Relaxed structures: CoGe

Biaxial strain was applied to CoGe in the (001) plane. Positive strain is tensile. The atoms and the rest of the lattice relaxed, so that the only stress is the imposed one.

CoGe (C2/m), -0.8% biaxial strain in the (001) plane, relaxed in PBEsol (VASP):
{"group": "C2/m", "cell": {"a": 11.437, "b": 3.683, "c": 4.889, "beta": 99.63}, "sites": [["Co", "2a", 0, 0, 0], ["Co", "2c", 0, 0, 0.5], ["Co", "4i", 0.1984, 0, 0.3273], ["Ge", "4i", 0.0701, 0.5, 0.2814], ["Ge", "4i", 0.1833, 0, 0.8196]]}

CoGe (C2/m), -1.6% biaxial strain in the (001) plane, relaxed in PBEsol (VASP):
{"group": "C2/m", "cell": {"a": 11.345, "b": 3.653, "c": 4.918, "beta": 99.66}, "sites": [["Co", "2a", 0, 0, 0], ["Co", "2c", 0, 0, 0.5], ["Co", "4i", 0.1997, 0, 0.3277], ["Ge", "4i", 0.0701, 0.5, 0.2813], ["Ge", "4i", 0.1833, 0, 0.8204]]}

CoGe (C2/m), -2.4% biaxial strain in the (001) plane, relaxed in PBEsol (VASP):
{"group": "C2/m", "cell": {"a": 11.253, "b": 3.623, "c": 4.95, "beta": 99.73}, "sites": [["Co", "2a", 0, 0, 0], ["Co", "2c", 0, 0, 0.5], ["Co", "4i", 0.2011, 0, 0.3282], ["Ge", "4i", 0.0702, 0.5, 0.2813], ["Ge", "4i", 0.1834, 0, 0.8213]]}

CoGe (C2/m), -2.4% biaxial strain in the (001) plane, other dimensions held, relaxed in PBEsol (VASP):
{"group": "C2/m", "cell": {"a": 11.253, "b": 3.623, "c": 4.86, "beta": 99.44}, "sites": [["Co", "2a", 0, 0, 0], ["Co", "2c", 0, 0, 0.5], ["Co", "4i", 0.2005, 0, 0.3282], ["Ge", "4i", 0.0706, 0.5, 0.2813], ["Ge", "4i", 0.1833, 0, 0.8212]]}
